Relaxed structures: Li2CuN

A uniaxial stress strained Li2CuN along [11-20]. Positive strain is tensile. The atoms and the rest of the lattice relaxed, so that the only stress is the imposed one.

Li2CuN (P3m1), +1.5% uniaxial strain along [11-20], relaxed in PBEsol (VASP):
{"group": "Cm", "cell": {"a": 6.246, "b": 3.679, "c": 7.501, "beta": 90.85}, "sites": [["Cu", "2a", 0.0009, 0, 0.9742], ["Cu", "2a", 0.3326, 0, 0.2495], ["Li", "2a", 0.0008, 0, 0.4474], ["Li", "2a", 0.1653, 0.5, 0.0714], ["Li", "2a", 0.1663, 0.5, 0.5192], ["Li", "2a", 0.3343, 0, 0.7454], ["N", "2a", 0.3332, 0, 0.9993], ["N", "2a", 0.3333, 0, 0.4936]]}

Li2CuN (P3m1), +3% uniaxial strain along [11-20], relaxed in PBEsol (VASP):
{"group": "Cm", "cell": {"a": 6.22, "b": 3.734, "c": 7.493, "beta": 91.64}, "sites": [["Cu", "2a", 0.0018, 0, 0.9753], ["Cu", "2a", 0.3318, 0, 0.2493], ["Li", "2a", 0.0017, 0, 0.447], ["Li", "2a", 0.1639, 0.5, 0.0707], ["Li", "2a", 0.166, 0.5, 0.5191], ["Li", "2a", 0.3353, 0, 0.7456], ["N", "2a", 0.3327, 0, 0.9993], ["N", "2a", 0.3335, 0, 0.4936]]}

Li2CuN (P3m1), +4.5% uniaxial strain along [11-20], relaxed in PBEsol (VASP):
{"group": "Cm", "cell": {"a": 6.2, "b": 3.788, "c": 7.485, "beta": 92.39}, "sites": [["Cu", "2a", 0.0028, 0, 0.9762], ["Cu", "2a", 0.3309, 0, 0.2492], ["Li", "2a", 0.0027, 0, 0.4465], ["Li", "2a", 0.1625, 0.5, 0.0702], ["Li", "2a", 0.1658, 0.5, 0.5191], ["Li", "2a", 0.3364, 0, 0.7458], ["N", "2a", 0.3319, 0, 0.9994], ["N", "2a", 0.3337, 0, 0.4937]]}

Li2CuN (P3m1), +4.5% uniaxial strain along [11-20], other dimensions held, relaxed in PBEsol (VASP):
{"group": "Cm", "cell": {"a": 6.279, "b": 3.788, "c": 7.51, "beta": 90.0}, "sites": [["Cu", "2a", 0.007, 0, 0.0193], ["Cu", "2a", 0.332, 0, 0.7508], ["Li", "2a", 0.0004, 0, 0.5526], ["Li", "2a", 0.1618, 0.5, 0.4847], ["Li", "2a", 0.1654, 0.5, 0.9319], ["Li", "2a", 0.3336, 0, 0.2541], ["N", "2a", 0.3307, 0, 0.5068], ["N", "2a", 0.3357, 0, 0.9998]]}
